Monoclinic Hf3S2Se3Te from first principles

The starting structure is that of HfSe2 (P-3m1), with 1/3 of the Se replaced by S and 1/6 of the Se replaced by Te in one ordered arrangement.

Structure relaxed by HSE06+D3 in the program VASP. Also run on that structure: r2SCAN+SOC (our DFT code) and OFR2 (VASP). Relaxed separately: r2SCAN+D3(BJ) (our DFT code).

Computing times, on virtual CPUs of a shared AMD EPYC server
Method | k-points | One run
HSE06+D3 (VASP) | 4×4×2 | not given
r2SCAN+D3(BJ) (our DFT code) | 8×8×4 | 3.7 min on 1 CPU
OFR2 (VASP) | 8×8×4 | not given
r2SCAN+SOC (our DFT code) | 8×8×4 | 4.3 min on 8 CPUs
One run is the wall time to compute the 9-atom cell from scratch, at fixed geometry with those k-points, plus any analysis of its bands, orbitals and charges, which differs between methods. Semilocal runs correct the energies, forces and stresses of HSE06+D3 (VASP) for a coarse k-mesh, and a single run's time leaves them out.

The formation energy's elemental references include the S8 molecule. HSE06+D3 (VASP): In tests on layered crystals, this functional mostly had a layer's own lattice within 1%, but put the layers 2 to 3% too far apart. OFR2 is an orbital-free form of r2SCAN, made for metals, which takes the density's Laplacian in place of the kinetic energy density. OFR2 typically makes a semiconductor's gap 1.0 eV too narrow. The HSE06+D3 k-mesh is coarse, which can put its gap about 0.05 eV off.

data_Hf3S2Se3Te
_symmetry_space_group_name_H-M 'Cm'
_symmetry_Int_Tables_number 8
_cell_length_a 14.258
_cell_length_b 3.733
_cell_length_c 9.225
_cell_angle_alpha 90
_cell_angle_beta 108.74
_cell_angle_gamma 90
loop_
_atom_site_label
_atom_site_fract_x
_atom_site_fract_y
_atom_site_fract_z
S1 0.1851 0 0.1505
S2 0.5222 0 0.8197
Se1 0.8081 0 0.8484
Se2 0.8651 0 0.4756
Se3 0.145 0 0.5207
Te1 0.4607 0 0.1982
Hf1 0.0041 0 0.9919
Hf2 0.3383 0 0.6648
Hf3 0.6714 0 0.3301

Method | Band gap (eV) | Formation energy (eV/atom) | Volume per atom (Å³)
HSE06+D3 | 0.66 | n/a | 25.84
r2SCAN+D3(BJ) | 0.38 | −1.559 | 25.58
r2SCAN+SOC | 0.25 | n/a | n/a
OFR2 | 0.25 | n/a | n/a

In HSE06+D3 the gap is indirect; the valence edge is mainly Te p and Se p; the conduction edge is mainly Hf d. Local-orbital LDA in the program GPAW disagrees on the band gap, giving 0.00 eV.